Relaxed structures: Ta4Mn

Films of Ta4Mn were cut with (100), (110) or (101) faces. Each has the bulk's composition, and bare surfaces. Indices refer to the conventional cell of the ordered crystal (I4/m). On the cubic axes of the simpler crystal in which Mn and Ta aren't told apart, (100) is of the type {210}, (110) is of the type {310} and (101) is of the type {521}. The in-plane lattice was held at the bulk's, and all atoms relaxed.

The (100) surface of Ta4Mn (I4/m), 10.8 Å film, relaxed in r2SCAN:
15
Lattice="7.2725 0 0 0 3.1309 0 0 0 23.2707" pbc="T T F"
Ta 6.791 1.565 6.641
Ta 1.682 0 7.369
Mn 3.551 1.565 8.237
Ta 5.715 0 8.589
Ta 0.65 1.565 9.554
Ta 2.967 0 10.114
Ta 5.236 1.565 10.957
Mn 0 0 11.635
Ta 2.037 1.565 12.314
Ta 4.306 0 13.156
Ta 6.623 1.565 13.717
Ta 1.558 0 14.682
Mn 3.722 1.565 15.034
Ta 5.591 0 15.902
Ta 0.481 1.565 16.629

The (100) surface of Ta4Mn (I4/m), 10.8 Å film, relaxed in PBEsol:
15
Lattice="7.2021 0 0 0 3.1246 0 0 0 23.2707" pbc="T T F"
Ta 6.705 1.562 6.679
Ta 1.649 0 7.4
Mn 3.505 1.562 8.274
Ta 5.664 0 8.623
Ta 0.642 1.562 9.565
Ta 2.927 0 10.138
Ta 5.175 1.562 10.958
Mn 0 0 11.635
Ta 2.027 1.562 12.313
Ta 4.275 0 13.132
Ta 6.56 1.562 13.706
Ta 1.538 0 14.648
Mn 3.697 1.562 14.997
Ta 5.554 0 15.871
Ta 0.497 1.562 16.592

The (101) surface of Ta4Mn (I4/m), 8.6 Å film, relaxed in r2SCAN:
15
Lattice="5.3754 0.0033 0 -0.4591 5.3558 0 0 0 21.0767" pbc="T T F"
Ta 1.372 1.371 6.649
Ta 4.025 0.372 7.18
Mn 0.473 4.708 7.824
Ta 2.737 3.261 8.201
Ta -0.033 2.173 8.8
Ta 2.344 0.7 9.351
Ta 4.442 4.894 9.904
Mn 1.389 3.66 10.538
Ta 3.712 2.43 11.172
Ta 0.893 1.264 11.726
Ta 2.811 5.147 12.277
Ta 0.041 4.059 12.876
Mn 2.306 2.612 13.252
Ta 4.588 1.596 13.897
Ta 1.865 0.594 14.427

The (101) surface of Ta4Mn (I4/m), 8.6 Å film, relaxed in PBEsol:
15
Lattice="5.3269 0 0 -0.4582 5.3071 0 0 0 21.0767" pbc="T T F"
Ta 1.348 1.376 6.663
Ta 3.972 0.391 7.179
Mn 0.467 4.672 7.84
Ta 2.731 3.238 8.195
Ta -0.034 2.154 8.817
Ta 2.326 0.708 9.357
Ta 4.387 4.848 9.909
Mn 1.375 3.626 10.538
Ta 3.689 2.403 11.168
Ta 0.882 1.237 11.72
Ta 2.783 5.097 12.259
Ta 0.018 4.014 12.882
Mn 2.282 2.579 13.237
Ta 4.562 1.554 13.898
Ta 1.859 0.569 14.414
